Relaxed structures: AlInGa2S6

Biaxial strain was applied to AlInGa2S6 in the (0001) plane. Positive strain is tensile. The atoms and the rest of the lattice relaxed, so that the only stress is the imposed one.

AlInGa2S6 (R3), relaxed in PBEsol (GPAW):
{"group": "R3", "cell": {"a": 6.224, "c": 16.797}, "sites": [["Al", "3a", 0, 0, 0.1519], ["Ga", "3a", 0, 0, 0.3581], ["Ga", "3a", 0, 0, 0.8486], ["In", "3a", 0, 0, 0.6411], ["S", "9b", 0.0048, 0.3133, 0.7521], ["S", "9b", 0.0538, 0.6879, 0.9147]]}

AlInGa2S6 (R3), -1.2% biaxial strain in the (0001) plane, relaxed in PBEsol (GPAW):
{"group": "R3", "cell": {"a": 6.15, "c": 16.954}, "sites": [["Al", "3a", 0, 0, 0.1525], ["Ga", "3a", 0, 0, 0.3575], ["Ga", "3a", 0, 0, 0.8478], ["In", "3a", 0, 0, 0.6418], ["S", "9b", 0.0055, 0.3143, 0.7521], ["S", "9b", 0.0536, 0.6885, 0.9147]]}

AlInGa2S6 (R3), +1.2% biaxial strain in the (0001) plane, relaxed in PBEsol (GPAW):
{"group": "R3", "cell": {"a": 6.299, "c": 16.645}, "sites": [["Al", "3a", 0, 0, 0.1514], ["Ga", "3a", 0, 0, 0.3586], ["Ga", "3a", 0, 0, 0.8493], ["In", "3a", 0, 0, 0.6405], ["S", "9b", 0.0041, 0.3125, 0.7521], ["S", "9b", 0.0539, 0.6872, 0.9147]]}

AlInGa2S6 (R3), +2.4% biaxial strain in the (0001) plane, relaxed in PBEsol (GPAW):
{"group": "R3", "cell": {"a": 6.374, "c": 16.496}, "sites": [["Al", "3a", 0, 0, 0.1511], ["Ga", "3a", 0, 0, 0.359], ["Ga", "3a", 0, 0, 0.8499], ["In", "3a", 0, 0, 0.64], ["S", "9b", 0.0034, 0.3119, 0.7521], ["S", "9b", 0.0537, 0.6866, 0.9146]]}

AlInGa2S6 (R3), +2.4% biaxial strain in the (0001) plane, other dimensions held, relaxed in PBEsol (GPAW):
{"group": "R3", "cell": {"a": 6.374, "c": 16.798}, "sites": [["Al", "3a", 0, 0, 0.1518], ["Ga", "3a", 0, 0, 0.3587], ["Ga", "3a", 0, 0, 0.8495], ["In", "3a", 0, 0, 0.641], ["S", "9b", 0.0036, 0.3118, 0.752], ["S", "9b", 0.0536, 0.6865, 0.9143]]}
